Relaxed structures: Ta5V5N12

In Ta5V5N12, every V atom was replaced by Cr, Nb or W. Each began in the structure of Ta5V5N12, and the atoms and the lattice relaxed within its symmetry.

Ta5Nb5N12 (P321), held on the lattice of Ta5V5N12, relaxed in PBEsol:
{"group": "P321", "cell": {"a": 5.021, "c": 9.979}, "sites": [["N", "6g", 0.0018, 0.6718, 0.8706], ["N", "6g", 0.002, 0.331, 0.6298], ["Nb", "2d", "1/3", "2/3", 0.2504], ["Nb", "3f", 0, 0.6724, 0.5], ["Ta", "2d", "1/3", "2/3", 0.7497], ["Ta", "3e", 0, 0.3279, 0]]}
